Relaxed structures: SiS2

In SiS2, one Si atom in 24 was replaced by W or Re. All runs used one cell of 72 atoms, in which the atoms and the lattice relaxed.

W substituting for Si in SiS2 (P-3m1), 1 in 24, spin-polarized, relaxed in r2SCAN+rVV10:
{"group": "P-31m", "cell": {"a": 11.415, "c": 11.751}, "sites": [["S", "6k", 0, 0.1666, 0.6116], ["S", "6k", 0, 0.1755, 0.1132], ["S", "6k", 0, 0.3334, 0.3886], ["S", "6k", 0, 0.3336, 0.8887], ["S", "12l", 0.1667, 0.5, 0.6115], ["S", "12l", 0.1676, 0.5021, 0.1116], ["Si", "1b", 0, 0, 0.5], ["Si", "2c", "1/3", "2/3", 0], ["Si", "2d", "1/3", "2/3", 0.5], ["Si", "3f", 0, 0.5, 0], ["Si", "3g", 0, 0.5, 0.5], ["Si", "6i", 0.1688, 0.3376, 0], ["Si", "6j", 0.1667, 0.3335, 0.5], ["W", "1a", 0, 0, 0]]}

W substituting for Si in SiS2 (P-3m1), 1 in 24, spin-polarized, relaxed in rVV10:
{"group": "P-31m", "cell": {"a": 11.576, "c": 11.656}, "sites": [["S", "6k", 0, 0.1665, 0.6139], ["S", "6k", 0, 0.1746, 0.1153], ["S", "6k", 0, 0.3334, 0.3863], ["S", "6k", 0, 0.3337, 0.8864], ["S", "12l", 0.1667, 0.5, 0.6139], ["S", "12l", 0.1677, 0.5022, 0.114], ["Si", "1b", 0, 0, 0.5], ["Si", "2c", "1/3", "2/3", 0], ["Si", "2d", "1/3", "2/3", 0.5], ["Si", "3f", 0, 0.5, 0], ["Si", "3g", 0, 0.5, 0.5], ["Si", "6i", 0.169, 0.338, 0], ["Si", "6j", 0.1668, 0.3335, 0.5], ["W", "1a", 0, 0, 0]]}

Re substituting for Si in SiS2 (P-3m1), 1 in 24, spin-polarized, relaxed in r2SCAN+rVV10:
{"group": "P-31m", "cell": {"a": 11.405, "c": 11.761}, "sites": [["Re", "1a", 0, 0, 0], ["S", "6k", 0, 0.1666, 0.6115], ["S", "6k", 0, 0.1742, 0.1126], ["S", "6k", 0, 0.3334, 0.3886], ["S", "6k", 0, 0.3339, 0.8881], ["S", "12l", 0.1667, 0.5, 0.6115], ["S", "12l", 0.1674, 0.5017, 0.1116], ["Si", "1b", 0, 0, 0.5], ["Si", "2c", "1/3", "2/3", 0], ["Si", "2d", "1/3", "2/3", 0.5], ["Si", "3f", 0, 0.5, 0], ["Si", "3g", 0, 0.5, 0.5], ["Si", "6i", 0.1685, 0.337, 0], ["Si", "6j", 0.1667, 0.3334, 0.5]]}

Re substituting for Si in SiS2 (P-3m1), 1 in 24, spin-polarized, relaxed in rVV10:
{"group": "P-31m", "cell": {"a": 11.567, "c": 11.655}, "sites": [["Re", "1a", 0, 0, 0], ["S", "6k", 0, 0.1666, 0.614], ["S", "6k", 0, 0.1736, 0.1145], ["S", "6k", 0, 0.3334, 0.3862], ["S", "6k", 0, 0.3341, 0.8856], ["S", "12l", 0.1667, 0.5, 0.6139], ["S", "12l", 0.1674, 0.5018, 0.114], ["Si", "1b", 0, 0, 0.5], ["Si", "2c", "1/3", "2/3", 0], ["Si", "2d", "1/3", "2/3", 0.5], ["Si", "3f", 0, 0.5, 0], ["Si", "3g", 0, 0.5, 0.5], ["Si", "6i", 0.1687, 0.3374, 0], ["Si", "6j", 0.1667, 0.3335, 0.5]]}
